Nb3WC2N2 (Pmm2)

Nb3WC2N2 was derived from Nb3VC2N2 (Pmm2; itself made from NbN by substitution) by replacing V by W.

r2SCAN: meta-GGA DFT (our DFT code), gave the structure
PBEsol: plane-wave DFT (our DFT code), relaxed for itself
HSE12+SOC: hybrid DFT (our DFT code), at the r2SCAN geometry
PET-OMat-S: machine-learned potential, relaxed for itself

Computing times, on virtual CPUs of a shared AMD EPYC server
Method | k-points | One run
r2SCAN (our DFT code) | 12×8×6 | 2.1 min on 1 CPU
r2SCAN (VASP) | 12×8×6 | not given
PBEsol (our DFT code) | 12×8×6 | 65 s on 1 CPU
mBEEF (VASP) | 12×8×6 | not given
r2SCAN+SOC (our DFT code) | 12×8×6 | 3.1 min on 2 CPUs
HSE06 (our DFT code) | 10×7×5 | 2 min on 4 CPUs
HSE12+SOC (our DFT code) | 10×7×5 | 7.5 min on 12 CPUs
PET-OMat-S | n/a | under 1 s on 1 CPU
One run is the wall time to compute the 8-atom cell from scratch, at fixed geometry with those k-points, plus any analysis of its bands, orbitals and charges, which differs between methods.

A machine-learned potential finds that this structure, once disturbed, distorts and gains at least 7 meV per atom. The formation energy's elemental references include diamond-cubic C. HSE12+SOC tends to make a metal's bands too wide and its moments too large, so a GGA is often nearer to measurement. HSE12 is a refit of the screened hybrid HSE06, with more exact exchange. The density of states is a broadened average over interpolated bands, and can be 20% or more from the value at the Fermi level itself.

The crystal is orthorhombic, Pmm2 (No. 25), with a = 3.147 Å, b = 4.390 Å, c = 6.301 Å. Its sites are C 1a (0, 0, 0.494), 1d (1/2, 1/2, 0.748); N 1a (0, 0, 0.995), 1d (1/2, 1/2, 0.252); W 1b (0, 1/2, 0.530); Nb 1b (0, 1/2, 0.990), 1c (1/2, 0, 0.257), 1c (1/2, 0, 0.734).

Method | Formation energy (eV/atom) | Volume per atom (Å³) | Density of states at E_F (states/eV per atom)
r2SCAN | −0.680 | 10.88 | 0.42
PBEsol | −0.692 | 10.63 | 0.46
HSE12+SOC | n/a | n/a | 0.33
PET-OMat-S | −0.540 | 11.11 | n/a

It has no band gap in r2SCAN, and the states at the Fermi level are mainly Nb d and W d. It has none in HSE06 or HSE12+SOC either.

At 0 K, PBEsol finds it unstable, with imaginary vibration at the zone centre (down to 30i cm⁻¹).